Relaxed structures: Si4CGe3

Films of Si4CGe3 with (100) faces were cut to different thicknesses. Each has the bulk's composition, and bare surfaces. Indices refer to the conventional cell of the ordered crystal (I-42m). The in-plane lattice was held at the bulk's, and all atoms relaxed.

Si4CGe3 (I-42m), relaxed in r2SCAN:
{"group": "I-42m", "cell": {"a": 5.25, "c": 10.38}, "sites": [["C", "2b", 0, 0, 0.5], ["Ge", "2a", 0, 0, 0], ["Ge", "4d", 0, 0.5, 0.25], ["Si", "8i", 0.2107, 0.2107, 0.6125]]}

Si4CGe3 (I-42m), relaxed in PBEsol:
{"group": "I-42m", "cell": {"a": 5.244, "c": 10.356}, "sites": [["C", "2b", 0, 0, 0.5], ["Ge", "2a", 0, 0, 0], ["Ge", "4d", 0, 0.5, 0.25], ["Si", "8i", 0.2096, 0.2096, 0.6122]]}

The (100) surface of Si4CGe3 (I-42m), 5.2 Å film, relaxed in r2SCAN:
16
Lattice="5.2502 0 0 0 10.3798 0 0 0 17.8207" pbc="T T F"
Si 0.887 0.758 7.185
Si 4.363 9.622 7.185
Ge 4.845 2.876 7.345
Ge 0.406 7.503 7.345
C 2.625 0 7.59
Ge 2.625 5.19 8.102
Si 3.502 1.337 8.678
Si 1.748 9.042 8.678
Si 0.877 3.853 9.143
Si 4.373 6.527 9.143
Ge 0 0 9.719
C 0 5.19 10.231
Ge 2.22 2.313 10.476
Ge 3.031 8.066 10.476
Si 3.512 4.432 10.636
Si 1.738 5.948 10.636

The (100) surface of Si4CGe3 (I-42m), 5.2 Å film, relaxed in PBEsol:
16
Lattice="5.2443 0 0 0 10.3559 0 0 0 17.8207" pbc="T T F"
Ge 4.543 2.958 7.353
Ge 0.701 7.398 7.353
Si 0.887 0.819 7.46
Si 4.357 9.537 7.46
C 2.622 0 7.715
Ge 2.622 5.178 7.87
Si 3.452 1.334 8.828
Si 1.792 9.022 8.828
Si 0.83 3.844 8.993
Si 4.414 6.512 8.993
Ge 0 0 9.951
C 0 5.178 10.105
Si 3.509 4.359 10.361
Si 1.735 5.997 10.361
Ge 1.921 2.22 10.467
Ge 3.323 8.136 10.467

The (100) surface of Si4CGe3 (I-42m), 7.9 Å film, relaxed in r2SCAN:
24
Lattice="5.2502 0 0 0 10.3798 0 0 0 20.4429" pbc="T T F"
Si 0.91 0.827 7.168
Si 4.34 9.553 7.168
Ge 4.974 2.91 7.394
Ge 2.625 5.19 7.366
Ge 0.276 7.47 7.394
C 2.625 0 7.754
Si 3.77 1.262 8.742
Si 1.48 9.118 8.742
Si 1.097 4.141 9.01
Si 4.153 6.239 9.01
Ge 0 0 10.221
Ge 2.625 2.757 10.221
C 0 5.19 10.221
Ge 2.625 7.623 10.221
Si 4.153 4.141 11.433
Si 1.097 6.239 11.433
Si 1.48 1.262 11.701
Si 3.77 9.118 11.701
C 2.625 0 12.689
Ge 0.276 2.91 13.049
Ge 4.974 7.47 13.049
Ge 2.625 5.19 13.077
Si 4.34 0.827 13.275
Si 0.91 9.553 13.275

The (100) surface of Si4CGe3 (I-42m), 7.9 Å film, relaxed in PBEsol:
24
Lattice="5.2443 0 0 0 10.3559 0 0 0 20.4429" pbc="T T F"
Si 0.901 0.847 7.241
Si 4.344 9.509 7.241
Ge 2.622 5.178 7.337
Ge 4.938 2.958 7.36
Ge 0.306 7.398 7.36
C 2.622 0 7.782
Si 3.764 1.277 8.741
Si 1.481 9.079 8.741
Si 1.09 4.151 9.008
Si 4.154 6.205 9.008
Ge 0 0 10.221
Ge 2.622 2.766 10.221
C 0 5.178 10.221
Ge 2.622 7.59 10.221
Si 4.154 4.151 11.435
Si 1.09 6.205 11.435
Si 1.481 1.277 11.702
Si 3.764 9.079 11.702
C 2.622 0 12.661
Ge 0.306 2.958 13.083
Ge 2.622 5.178 13.106
Ge 4.938 7.398 13.083
Si 4.344 0.847 13.202
Si 0.901 9.509 13.202

The (100) surface of Si4CGe3 (I-42m), 10.5 Å film, relaxed in r2SCAN:
32
Lattice="5.2502 0 0 0 10.3798 0 0 0 23.0651" pbc="T T F"
Si 0.92 0.835 7.135
Si 4.33 9.544 7.135
Ge 4.957 2.901 7.408
Ge 2.625 5.19 7.369
Ge 0.293 7.479 7.408
C 2.625 0 7.738
Si 3.786 1.23 8.754
Si 1.464 9.15 8.754
Si 1.101 4.111 9.008
Si 4.149 6.269 9.008
Ge 2.583 2.657 10.215
C 0 5.19 10.221
Ge 2.667 7.723 10.215
Ge 0 0 10.291
Si 4.159 4.03 11.306
Si 1.092 6.35 11.306
Si 1.534 1.16 11.759
Si 3.717 9.22 11.759
C 2.625 0 12.845
Ge 2.625 5.19 12.774
Ge 5.208 2.533 12.85
Ge 0.042 7.847 12.85
Si 3.726 1.079 14.057
Si 1.524 9.301 14.057
Si 1.161 3.96 14.311
Si 4.089 6.42 14.311
C 0 5.19 15.327
Ge 0 0 15.696
Ge 2.332 2.289 15.657
Ge 2.918 8.091 15.657
Si 3.546 4.354 15.93
Si 1.705 6.025 15.93

The (100) surface of Si4CGe3 (I-42m), 10.5 Å film, relaxed in PBEsol:
32
Lattice="5.2443 0 0 0 10.3559 0 0 0 23.0651" pbc="T T F"
Si 0.91 0.855 7.192
Si 4.334 9.501 7.192
Ge 4.901 2.942 7.409
Ge 2.622 5.178 7.361
Ge 0.343 7.414 7.409
C 2.622 0 7.756
Si 3.777 1.235 8.756
Si 1.468 9.121 8.756
Si 1.09 4.112 9.011
Si 4.154 6.244 9.011
Ge 2.568 2.658 10.219
C 0 5.178 10.229
Ge 2.676 7.698 10.219
Ge 0 0 10.287
Si 4.158 4.023 11.302
Si 1.086 6.333 11.302
Si 1.536 1.155 11.763
Si 3.709 9.201 11.763
C 2.622 0 12.836
Ge 5.19 2.52 12.846
Ge 2.622 5.178 12.778
Ge 0.054 7.836 12.846
Si 3.713 1.066 14.054
Si 1.532 9.29 14.054
Si 1.154 3.943 14.309
Si 4.09 6.413 14.309
C 0 5.178 15.309
Ge 0 0 15.704
Ge 2.279 2.236 15.656
Ge 2.966 8.12 15.656
Si 3.532 4.323 15.874
Si 1.712 6.033 15.874

The (100) surface of Si4CGe3 (I-42m), 13.1 Å film, relaxed in r2SCAN:
40
Lattice="5.2502 0 0 0 10.3798 0 0 0 25.6873" pbc="T T F"
Si 0.923 0.832 7.132
Si 4.327 9.548 7.132
Ge 4.96 2.895 7.399
Ge 2.625 5.19 7.373
Ge 0.29 7.485 7.399
C 2.625 0 7.747
Si 3.792 1.231 8.758
Si 1.458 9.148 8.758
Si 1.094 4.109 9.005
Si 4.157 6.271 9.005
Ge 2.593 2.671 10.205
C 0 5.19 10.217
Ge 2.658 7.709 10.205
Ge 0 0 10.303
Si 4.141 4.053 11.314
Si 1.11 6.326 11.314
Si 1.533 1.186 11.75
Si 3.717 9.193 11.75
C 2.625 0 12.844
Ge 0 2.625 12.844
Ge 2.625 5.19 12.844
Ge 0 7.755 12.844
Si 3.717 1.186 13.937
Si 1.533 9.193 13.937
Si 1.11 4.053 14.374
Si 4.141 6.326 14.374
Ge 0 0 15.385
Ge 2.658 2.671 15.482
C 0 5.19 15.47
Ge 2.593 7.709 15.482
Si 4.157 4.109 16.682
Si 1.094 6.271 16.682
Si 1.458 1.231 16.93
Si 3.792 9.148 16.93
C 2.625 0 17.94
Ge 0.29 2.895 18.288
Ge 2.625 5.19 18.315
Ge 4.96 7.485 18.288
Si 4.327 0.832 18.556
Si 0.923 9.548 18.556

The (100) surface of Si4CGe3 (I-42m), 13.1 Å film, relaxed in PBEsol:
40
Lattice="5.2443 0 0 0 10.3559 0 0 0 25.6873" pbc="T T F"
Si 0.913 0.855 7.196
Si 4.331 9.501 7.196
Ge 4.902 2.943 7.391
Ge 2.622 5.178 7.407
Ge 0.342 7.413 7.391
C 2.622 0 7.764
Si 3.788 1.236 8.753
Si 1.457 9.119 8.753
Si 1.071 4.107 9.015
Si 4.173 6.248 9.015
Ge 2.585 2.669 10.206
C 0 5.178 10.236
Ge 2.659 7.687 10.206
Ge 0 0 10.294
Si 4.137 4.047 11.316
Si 1.107 6.309 11.316
Si 1.539 1.179 11.753
Si 3.706 9.177 11.753
C 2.622 0 12.844
Ge 0 2.61 12.844
Ge 2.622 5.178 12.844
Ge 0 7.745 12.844
Si 3.706 1.179 13.934
Si 1.539 9.177 13.934
Si 1.107 4.047 14.372
Si 4.137 6.309 14.372
Ge 0 0 15.393
Ge 2.659 2.669 15.481
C 0 5.178 15.451
Ge 2.585 7.687 15.481
Si 4.173 4.107 16.672
Si 1.071 6.248 16.672
Si 1.457 1.236 16.934
Si 3.788 9.119 16.934
C 2.622 0 17.924
Ge 0.342 2.943 18.296
Ge 2.622 5.178 18.28
Ge 4.902 7.413 18.296
Si 4.331 0.855 18.491
Si 0.913 9.501 18.491
